Relaxed structures: Li4SrN2

Biaxial strain was applied to Li4SrN2 in the (001) plane. Positive strain is tensile. Indices refer to the conventional cell of the ordered crystal (I41/amd). The atoms and the rest of the lattice relaxed, so that the only stress is the imposed one.

Li4SrN2 (I41/amd), -0.5% biaxial strain in the (001) plane, relaxed in PBEsol (VASP):
{"group": "I4_1/amd", "origin": 2, "cell": {"a": 3.768, "c": 26.76}, "sites": [["Li", "8e", 0, 0.25, 0.3029], ["Li", "8e", 0, 0.25, 0.7715], ["N", "8e", 0, 0.25, 0.057], ["Sr", "4a", 0, 0.25, 0.875]]}

Li4SrN2 (I41/amd), -1% biaxial strain in the (001) plane, relaxed in PBEsol (VASP):
{"group": "I4_1/amd", "origin": 2, "cell": {"a": 3.749, "c": 26.815}, "sites": [["Li", "8e", 0, 0.25, 0.3026], ["Li", "8e", 0, 0.25, 0.7716], ["N", "8e", 0, 0.25, 0.0569], ["Sr", "4a", 0, 0.25, 0.875]]}

Li4SrN2 (I41/amd), -1.5% biaxial strain in the (001) plane, relaxed in PBEsol (VASP):
{"group": "I4_1/amd", "origin": 2, "cell": {"a": 3.73, "c": 26.87}, "sites": [["Li", "8e", 0, 0.25, 0.3024], ["Li", "8e", 0, 0.25, 0.7718], ["N", "8e", 0, 0.25, 0.0568], ["Sr", "4a", 0, 0.25, 0.875]]}

Li4SrN2 (I41/amd), -1.5% biaxial strain in the (001) plane, other dimensions held, relaxed in PBEsol (VASP):
{"group": "I4_1/amd", "origin": 2, "cell": {"a": 3.73, "c": 26.704}, "sites": [["Li", "8e", 0, 0.25, 0.3025], ["Li", "8e", 0, 0.25, 0.7717], ["N", "8e", 0, 0.25, 0.0568], ["Sr", "4a", 0, 0.25, 0.875]]}
